Relaxed structures: Cd2HgS2Te

Films of Cd2HgS2Te were cut with (010) or (100) faces. Each has the bulk's composition, and bare surfaces. Indices refer to the conventional cell of the ordered crystal (Imm2). The in-plane lattice was held at the bulk's, and all atoms relaxed.

Cd2HgS2Te (Imm2), relaxed in HSE06:
{"group": "Imm2", "cell": {"a": 4.334, "b": 12.977, "c": 6.091}, "sites": [["Cd", "4d", 0, 0.3202, 0.9815], ["Hg", "2a", 0, 0, 0.0345], ["S", "4d", 0, 0.1704, 0.2536], ["Te", "2b", 0, 0.5, 0.2453]]}

The (010) surface of Cd2HgS2Te (Imm2), 12.9 Å film, relaxed in HSE06:
12
Lattice="6.0859 0 0 0 4.3325 0 0 0 24.0545" pbc="T T F"
S 1.479 2.166 6.427
Cd 0.377 0 6.957
Hg 2.747 2.166 8.598
Te 4.488 0 8.889
S 1.463 2.166 10.935
Cd 0.097 0 11.208
Cd 3.14 2.166 12.846
S 4.506 0 13.12
Te 1.445 2.166 15.165
Hg 5.79 0 15.456
Cd 3.42 2.166 17.097
S 4.522 0 17.628

The (010) surface of Cd2HgS2Te (Imm2), 12.9 Å film, relaxed in PBEsol:
12
Lattice="6.0289 0 0 0 4.2899 0 0 0 24.0545" pbc="T T F"
S 1.463 2.145 6.444
Cd 0.387 0 7.054
Hg 2.7 2.145 8.612
Te 4.441 0 8.953
S 1.452 2.145 10.935
Cd 0.108 0 11.234
Cd 3.122 2.145 12.821
S 4.466 0 13.12
Te 1.426 2.145 15.101
Hg 5.715 0 15.443
Cd 3.401 2.145 17
S 4.477 0 17.61

The (010) surface of Cd2HgS2Te (Imm2), 12.9 Å film, relaxed in r2SCAN:
12
Lattice="6.0747 0 0 0 4.3352 0 0 0 24.0545" pbc="T T F"
S 1.461 2.168 6.396
Cd 0.383 0 6.992
Hg 2.734 2.168 8.564
Te 4.477 0 8.918
S 1.461 2.168 10.927
Cd 0.115 0 11.234
Cd 3.152 2.168 12.821
S 4.498 0 13.127
Te 1.44 2.168 15.137
Hg 5.771 0 15.491
Cd 3.42 2.168 17.063
S 4.498 0 17.658

The (100) surface of Cd2HgS2Te (Imm2), 12.9 Å film, relaxed in HSE06:
36
Lattice="12.9758 0 0 0 6.0859 0 0 0 23.7245" pbc="T T F"
Te 0 1.575 6.006
S 4.22 1.47 6.444
S 8.755 1.47 6.444
Hg 6.488 2.288 6.786
Cd 2.25 2.858 7.028
Cd 10.726 2.858 7.028
Hg 0 0.06 8.333
Te 6.488 4.609 8.476
Cd 4.18 0.136 8.612
Cd 8.796 0.136 8.612
S 2.146 4.672 8.717
S 10.83 4.672 8.717
Te 0 1.593 10.723
S 4.273 1.607 10.74
S 8.703 1.607 10.74
Hg 6.488 2.983 10.75
Cd 2.296 3.244 10.872
Cd 10.68 3.244 10.872
Cd 4.192 0.201 12.853
Cd 8.783 0.201 12.853
S 2.215 4.65 12.985
Te 6.488 4.636 13.001
S 10.76 4.65 12.985
Hg 0 6.026 12.975
S 4.342 1.629 15.008
S 8.634 1.629 15.008
Cd 2.308 3.179 15.112
Cd 10.667 3.179 15.112
Te 0 1.566 15.249
Hg 6.488 3.103 15.392
Cd 4.238 5.901 16.697
Cd 8.738 5.901 16.697
Hg 0 5.331 16.939
S 2.267 4.513 17.281
S 10.708 4.513 17.281
Te 6.488 4.618 17.719

The (100) surface of Cd2HgS2Te (Imm2), 12.9 Å film, relaxed in PBEsol:
36
Lattice="12.8545 0 0 0 6.0289 0 0 0 23.7245" pbc="T T F"
Te 0 1.564 6.061
S 4.162 1.445 6.475
S 8.692 1.445 6.475
Hg 6.427 2.227 6.854
Cd 2.222 2.814 7.133
Cd 10.633 2.814 7.133
Hg 0 0.072 8.384
Te 6.427 4.58 8.473
Cd 4.135 0.141 8.639
Cd 8.72 0.141 8.639
S 2.121 4.64 8.775
S 10.734 4.64 8.775
S 4.228 1.6 10.737
S 8.626 1.6 10.737
Hg 6.427 2.951 10.724
Te 0 1.585 10.761
Cd 2.273 3.218 10.899
Cd 10.582 3.218 10.899
Cd 4.154 0.204 12.826
Cd 8.7 0.204 12.826
S 2.199 4.614 12.988
Te 6.427 4.599 12.963
S 10.656 4.614 12.988
Hg 0 5.966 13
S 4.306 1.626 14.949
S 8.548 1.626 14.949
Cd 2.293 3.156 15.085
Cd 10.562 3.156 15.085
Te 0 1.565 15.252
Hg 6.427 3.087 15.34
Cd 4.206 5.828 16.592
Cd 8.649 5.828 16.592
Hg 0 5.242 16.871
S 2.265 4.459 17.249
S 10.589 4.459 17.249
Te 6.427 4.578 17.663

The (100) surface of Cd2HgS2Te (Imm2), 12.9 Å film, relaxed in r2SCAN:
36
Lattice="12.9851 0 0 0 6.0747 0 0 0 23.7245" pbc="T T F"
Te 0 1.59 5.998
S 4.197 1.453 6.436
S 8.788 1.453 6.436
Hg 6.493 2.179 6.764
Cd 2.245 2.852 7.071
Cd 10.74 2.852 7.071
Hg 0 0.103 8.342
Te 6.493 4.596 8.412
Cd 4.186 0.13 8.62
Cd 8.799 0.13 8.62
S 2.141 4.676 8.741
S 10.844 4.676 8.741
S 4.268 1.613 10.726
S 8.717 1.613 10.726
Hg 6.493 2.992 10.698
Te 0 1.599 10.755
Cd 2.296 3.249 10.888
Cd 10.689 3.249 10.888
Cd 4.196 0.212 12.837
Cd 8.789 0.212 12.837
Te 6.493 4.636 12.97
S 2.224 4.65 12.998
S 10.761 4.65 12.998
Hg 0 6.029 13.026
S 4.351 1.639 14.984
S 8.634 1.639 14.984
Cd 2.306 3.167 15.105
Cd 10.679 3.167 15.105
Te 0 1.558 15.312
Hg 6.493 3.141 15.383
Cd 4.247 5.89 16.654
Cd 8.738 5.89 16.654
Hg 0 5.216 16.961
S 2.296 4.49 17.289
S 10.689 4.49 17.289
Te 6.493 4.627 17.727
